Relaxed structures: HgSbAs

The crystal structure of HgSbAs was changed from R3m to C2/m or P3m1. The composition was held, and the atoms and the lattice relaxed within each structure's symmetry.

HgSbAs (R3m), relaxed in r2SCAN+D3(BJ) (VASP):
{"group": "R3m", "cell": {"a": 3.856, "c": 20.34}, "sites": [["As", "3a", 0, 0, 0.7921], ["Hg", "3a", 0, 0, 0.0023], ["Sb", "3a", 0, 0, 0.5323]]}

HgSbAs (C2/m), unstable to distortion according to a learned potential, relaxed in r2SCAN+D3(BJ) (VASP):
{"group": "C2/m", "cell": {"a": 11.07, "b": 3.378, "c": 8.732, "beta": 97.73}, "sites": [["As", "4i", 0.1699, 0.5, 0.9854], ["Hg", "4i", 0.0906, 0, 0.3097], ["Sb", "4i", 0.1438, 0.5, 0.6764]]}

HgSbAs (P3m1), relaxed in r2SCAN+D3(BJ) (VASP):
{"group": "P3m1", "cell": {"a": 3.97, "c": 5.657}, "sites": [["As", "1a", 0, 0, 0.6487], ["Hg", "1b", "1/3", "2/3", 0.0004], ["Sb", "1c", "2/3", "1/3", 0.3838]]}
